Trigonal Ti2TaNbCo8 from first principles

The starting structure is that of TiCo2 (Fd-3m), with 1/4 of the Ti replaced by Ta and 1/4 of the Ti replaced by Nb in one ordered arrangement.

How was it computed?
The geometry is from PBEsol (VASP, 450 eV cutoff) under symmetry constraints. Values from the machine-learned potential MACE-MPA-0 follow a separate relaxation.

Computing times, on virtual CPUs of a shared server
Method | k-points | One run
PBEsol (VASP) | 8×8×8 | 2.7 min on 4 CPUs
r2SCAN (VASP) | 8×8×8 | 4.1 min on 12 CPUs
MACE-MPA-0 | n/a | under 1 s on 1 CPU
One run is the wall time to compute the 12-atom cell from scratch, at fixed geometry with those k-points, plus any analysis of its bands, orbitals and charges, which differs between methods.

The density of states is a broadened average over interpolated bands, and can be 20% or more from the value at the Fermi level itself. The properties listed below are for a state with no moment on Co.

Where are the atoms?
The crystal is trigonal (R3m). Its primitive cell in POSCAR format:
Ti2TaNbCo8
1.0
-2.3311 -4.0375 0
-2.3311 4.0375 0
2.3311 1.3458 -7.6104
Ti Co Nb Ta
2 8 1 1
Direct
0.0094 0.5047 0.514
0.7406 0.8703 0.6109
0.878 0.939 0.3122
0.3732 0.4342 0.3122
0.3748 0.6874 0.0622
0.3732 0.939 0.3122
0.8725 0.4362 0.8127
0.3764 0.9402 0.8127
0.3749 0.1874 0.5623
0.3764 0.4362 0.8127
0.7585 0.3792 0.1377
0.9921 0.9961 0.9882

What does the calculation predict?
Method | Formation energy (eV/atom) | Volume per atom (Å³) | Bulk modulus (GPa) | Density of states within 0.4 eV of E_F (states/eV per atom)
PBEsol | −0.291 | 11.94 | n/a | 1.40
MACE-MPA-0 | −0.250 | 12.61 | 211 | n/a

It has no band gap in PBEsol, and the states at the Fermi level are mainly Co d.

What is known of its stability?
At 0 K, MACE-MPA-0 finds no imaginary vibration in a supercell of 48 atoms.